Tetragonal Y2Ni3AlGe4 from first principles

The starting structure is a calculated one from the Alexandria database (agm004508482).

The geometry is from r2SCAN (our DFT code, 500 eV cutoff) under symmetry constraints. Values from PBEsol (our DFT code) and the machine-learned potential MACE-MPA-0 follow a separate relaxation.

Computing times, on virtual CPUs of a shared AMD EPYC server
Method | k-points | One run
r2SCAN (our DFT code) | 8×8×3 | 68 s on 1 CPU
r2SCAN (GPAW) | 8×8×3 | not given
PBEsol (our DFT code) | 8×8×3 | 41 s on 1 CPU
r2SCAN+rVV10 (our DFT code) | 8×8×3 | 44 s on 1 CPU
HSE06 (our DFT code) | 8×8×3 | 73 s on 6 CPUs
MACE-MPA-0 | n/a | under 1 s on 1 CPU
PBEsol+DMFT (w2dynamics) | 10×10×4 | not given
One run is the wall time to compute the 10-atom cell from scratch, at fixed geometry with those k-points, plus any analysis of its bands, orbitals and charges, which differs between methods. DMFT's k-points and times are for primitive cells, which can have fewer atoms, and one run covers its bands and all the iterations of its loop.

The properties listed below are for a state with no moment on Ni. The density of states is a broadened average over interpolated bands, and can be 20% or more from the value at the Fermi level itself.

The crystal is tetragonal (P-4m2). Its primitive cell in POSCAR format:
Y2Ni3AlGe4
1.0
3.995 0 0
0 3.995 0
0 0 10.223
Al Ni Ge Y
1 3 4 2
Direct
0.5 0.5 0
0 0 0
0 0.5 0.6242
0.5 0 0.3758
0.5 0.5 0.5
0 0 0.5
0 0.5 0.8512
0.5 0 0.1488
0 0.5 0.2607
0.5 0 0.7393

Property | r2SCAN | PBEsol | MACE-MPA-0
Formation energy (eV/atom) | −0.705 | −0.736 | −0.671
Volume per atom (Å³) | 16.32 | 16.04 | 16.71
Bulk modulus (GPa) | n/a | 124 | 110
Density of states at E_F (states/eV per atom) | 0.30 | 0.32 | n/a
Shear modulus (GPa) | n/a | 50 | 34
Debye temperature from elasticity (K) | n/a | 355 | 296
Highest phonon at Γ (cm⁻¹) | n/a | 341 | 312

It has no band gap in r2SCAN. It has none in HSE06 either. With 10×10×4 k-points in place of 8×8×3, r2SCAN gives a density of states at E_F of 0.33 states/eV per atom. Dynamical mean-field theory (PBEsol+DMFT in w2dynamics; U = 8.5 eV and J = 0.93 eV on Ni d) describes the paramagnet at 600 K. Such results depend on U and J. The paramagnet is a Fermi liquid. It has a mass enhancement of 1.1 and no large unscreened d moment.

At 0 K, PBEsol finds no imaginary vibration at the zone centre.